Crystal record: Zr2NiAs4 (P-4m2)

Zr2NiAs4 was built from Zr2CuAs4 (P-4m2) by replacing Cu by Ni.

The geometry is from r2SCAN (our DFT code, 500 eV cutoff) under symmetry constraints. Values from the hybrid HSE06 (our DFT code), PBEsol (our DFT code) and the machine-learned potential PET-OMat-S follow a separate relaxation.

Computing times, on virtual CPUs of a shared AMD EPYC server
Method | k-points | One run
r2SCAN (our DFT code) | 10×10×4 | 66 s on 1 CPU
PBEsol (our DFT code) | 10×10×4 | 45 s on 1 CPU
r2SCAN (our DFT code, second run) | 10×10×4 | 39 s on 1 CPU
OFR2 (VASP) | 10×10×4 | not given
HSE06 (our DFT code) | 8×8×3 | 50 s on 4 CPUs
HSE12s+SOC (our DFT code) | 8×8×3 | 3.2 min on 12 CPUs
PET-OMat-S | n/a | under 1 s on 1 CPU
PBEsol+DMFT (w2dynamics) | 10×10×4 | not given
One run is the wall time to compute the 7-atom cell from scratch, at fixed geometry with those k-points, plus any analysis of its bands, orbitals and charges, which differs between methods. DMFT's k-points and times are for primitive cells, which can have fewer atoms, and one run covers its bands and all the iterations of its loop.

The properties listed below are for a state with no moment on Ni. HSE06 tends to make a metal's bands too wide and its moments too large, so a GGA is often nearer to measurement. The density of states is a broadened average over interpolated bands, and can be 20% or more from the value at the Fermi level itself.

The crystal is tetragonal (P-4m2). Its primitive cell in extended XYZ format, in Å:
7
Lattice="-3.8048 0 0 0 -3.8048 0 0 0 8.6763" pbc="T T T"
Ni 0 0 0
As -1.902 -1.902 4.338
As 0 0 4.338
As 0 -1.902 7.426
As -1.902 0 1.251
Zr 0 -1.902 2.179
Zr -1.902 0 6.497

Property | Method and value
Formation energy (eV/atom) | r2SCAN gives −0.894, HSE06 gives −0.927, PBEsol gives −0.859, PET-OMat-S gives −0.767
Volume per atom (Å³) | r2SCAN gives 17.94, HSE06 gives 17.67, PBEsol gives 17.48, PET-OMat-S gives 18.16
Bulk modulus (GPa) | HSE06 gives 134, PBEsol gives 133, PET-OMat-S gives 117
Density of states at E_F (states/eV per atom) | r2SCAN gives 0.30, HSE06 gives 0.27, PBEsol gives 0.29
Shear modulus (GPa) | HSE06 gives 66, PBEsol gives 67, PET-OMat-S gives 51
Debye temperature from elasticity (K) | HSE06 gives 384, PBEsol gives 386, PET-OMat-S gives 340
Highest phonon at Γ (cm⁻¹) | r2SCAN gives 301, HSE06 gives 310, PBEsol gives 311, PET-OMat-S gives 286

It has no band gap in r2SCAN, and the states at the Fermi level are mainly As p and Zr d. It has none in HSE06 or HSE12s+SOC either. Dynamical mean-field theory (PBEsol+DMFT in w2dynamics; U = 8.5 eV and J = 0.93 eV on Ni d; a static U of 2 eV on As p) describes the paramagnet at 600 K. Such results depend on U and J, and some true Mott insulators stay metals. The paramagnet is a Fermi liquid. It has a mass enhancement of 1.0 and no large unscreened d moment.

At 0 K, r2SCAN finds no imaginary vibration at the zone centre.